Relaxed structures: Sc3AlN4

In strained Sc3AlN4, one N atom in 16 (site 2 of 3) was replaced by C, O or S. All runs used one cell of 32 atoms, in which the atoms and the lattice normal to the strained plane relaxed.

Sc3AlN4 (Pmmm), under +0.75% of biaxial strain in the (100) plane ({110} on the underlying cubic axes), relaxed in r2SCAN (VASP):
{"group": "Pmmm", "cell": {"a": 3.108, "b": 4.45, "c": 6.21}, "sites": [["Al", "1h", 0.5, 0.5, 0.5], ["N", "1b", 0.5, 0, 0], ["N", "1d", 0.5, 0, 0.5], ["N", "2r", 0, 0.5, 0.267], ["Sc", "1f", 0.5, 0.5, 0], ["Sc", "2q", 0, 0, 0.2559]]}

C substituting for N (site 2 of 3) in Sc3AlN4 (Pmmm), under +0.75% of biaxial strain in the (100) plane ({110} on the underlying cubic axes), 1 in 16, relaxed in PBEsol (VASP):
{"group": "Fmmm", "cell": {"a": 8.901, "b": 12.385, "c": 12.421}, "sites": [["Al", "8e", 0.25, 0.25, 0], ["Al", "8g", 0.2439, 0, 0.5], ["C", "4b", 0, 0, 0.5], ["N", "4a", 0, 0, 0], ["N", "8c", 0, 0.25, 0.25], ["N", "8h", 0, 0.2496, 0], ["N", "8i", 0, 0, 0.2493], ["N", "32p", 0.2491, 0.1259, 0.1182], ["Sc", "8d", 0.25, 0, 0.25], ["Sc", "8f", 0.25, 0.25, 0.25], ["Sc", "16m", 0, 0.1244, 0.1218], ["Sc", "16m", 0, 0.1264, 0.3763]]}

O substituting for N (site 2 of 3) in Sc3AlN4 (Pmmm), under +0.75% of biaxial strain in the (100) plane ({110} on the underlying cubic axes), 1 in 16, relaxed in PBEsol (VASP):
{"group": "Fmmm", "cell": {"a": 8.901, "b": 12.292, "c": 12.421}, "sites": [["Al", "8e", 0.25, 0.25, 0], ["Al", "8g", 0.2327, 0, 0], ["N", "4a", 0, 0, 0], ["N", "8c", 0, 0.25, 0.25], ["N", "8h", 0, 0.249, 0.5], ["N", "8i", 0, 0, 0.2511], ["N", "32p", 0.2499, 0.1241, 0.3845], ["O", "4b", 0, 0, 0.5], ["Sc", "8d", 0.25, 0, 0.25], ["Sc", "8f", 0.25, 0.25, 0.25], ["Sc", "16m", 0, 0.1256, 0.3768], ["Sc", "16m", 0, 0.126, 0.1235]]}

S substituting for N (site 2 of 3) in Sc3AlN4 (Pmmm), under +0.75% of biaxial strain in the (100) plane ({110} on the underlying cubic axes), 1 in 16, relaxed in PBEsol (VASP):
{"group": "Fmmm", "cell": {"a": 8.901, "b": 12.421, "c": 12.56}, "sites": [["Al", "8d", 0.25, 0, 0.25], ["Al", "8g", 0.228, 0, 0.5], ["N", "4b", 0, 0, 0.5], ["N", "8c", 0, 0.25, 0.25], ["N", "8h", 0, 0.2486, 0.5], ["N", "8i", 0, 0, 0.2511], ["N", "32p", 0.2485, 0.1174, 0.3744], ["S", "4a", 0, 0, 0], ["Sc", "8e", 0.25, 0.25, 0], ["Sc", "8f", 0.25, 0.25, 0.25], ["Sc", "16m", 0, 0.123, 0.3751], ["Sc", "16m", 0, 0.1304, 0.1339]]}

S substituting for N (site 2 of 3) in Sc3AlN4 (Pmmm), under +0.75% of biaxial strain in the (100) plane ({110} on the underlying cubic axes), 1 in 16, relaxed in r2SCAN (VASP):
{"group": "Fmmm", "cell": {"a": 8.901, "b": 12.421, "c": 12.669}, "sites": [["Al", "8d", 0.25, 0, 0.25], ["Al", "8g", 0.228, 0, 0], ["N", "4a", 0, 0, 0], ["N", "8c", 0, 0.25, 0.25], ["N", "8h", 0, 0.2486, 0], ["N", "8i", 0, 0, 0.2489], ["N", "32p", 0.2484, 0.1167, 0.1257], ["S", "4b", 0, 0, 0.5], ["Sc", "8e", 0.25, 0.25, 0], ["Sc", "8f", 0.25, 0.25, 0.25], ["Sc", "16m", 0, 0.1229, 0.1249], ["Sc", "16m", 0, 0.1301, 0.3658]]}
